SrCaAu2In8 (Pmm2)

SrCaAu2In8 was built from SrIrIn4 (Pmma) by replacing 50% of the Sr by Ca in an ordered pattern, then replacing Ir by Au.

Method
r2SCAN: meta-GGA DFT (VASP), gave the structure
PBEsol: plane-wave DFT (VASP), relaxed for itself
PET-OMat-S: machine-learned potential, relaxed for itself
mTASK: meta-GGA DFT (VASP), at the r2SCAN geometry

Computing times, on virtual CPUs of a shared Intel Xeon server
Method | k-points | One run
r2SCAN (VASP) | 4×8×5 | not given
r2SCAN (GPAW) | 4×8×5 | 8.6 min on 8 CPUs
PBEsol (VASP) | 4×8×5 | not given
mTASK (VASP) | 4×8×5 | not given
PET-OMat-S | n/a | under 1 s on 1 CPU
One run is the wall time to compute the 12-atom cell from scratch, at fixed geometry with those k-points, plus any analysis of its bands, orbitals and charges, which differs between methods.

mTASK is a more strongly nonlocal form of the meta-GGA TASK, made for the gaps of low-dimensional materials. The density of states is a broadened average over interpolated bands, and can be 20% or more from the value at the Fermi level itself.

Structure
The crystal is orthorhombic (Pmm2). Its primitive cell in extended XYZ format, in Å:
12
Lattice="7.982 0 0 0 4.6448 0 0 0 8.3253" pbc="T T T"
Ca 1.995 0 3.113
Sr 5.986 0 5.192
In 0.114 0 8.31
In 3.877 0 8.31
In 1.995 2.322 0.748
In 5.986 2.322 7.834
In 0.456 2.322 5.676
In 7.529 2.322 2.691
In 3.535 2.322 5.676
In 4.444 2.322 2.691
Au 1.995 0 6.056
Au 5.986 0 1.982

Properties
Property | r2SCAN | PBEsol | PET-OMat-S | mTASK
Formation energy (eV/atom) | −0.375 | −0.324 | −0.325 | n/a
Volume per atom (Å³) | 25.72 | 24.95 | 26.64 | n/a
Bulk modulus (GPa) | n/a | n/a | 38 | n/a
Density of states within 0.4 eV of E_F (states/eV per atom) | 0.40 | 0.43 | n/a | 0.35

It has no band gap in r2SCAN, and the states at the Fermi level are mainly In p and In s.

Stability
At 0 K, PET-OMat-S finds a vibration that is very soft or unstable.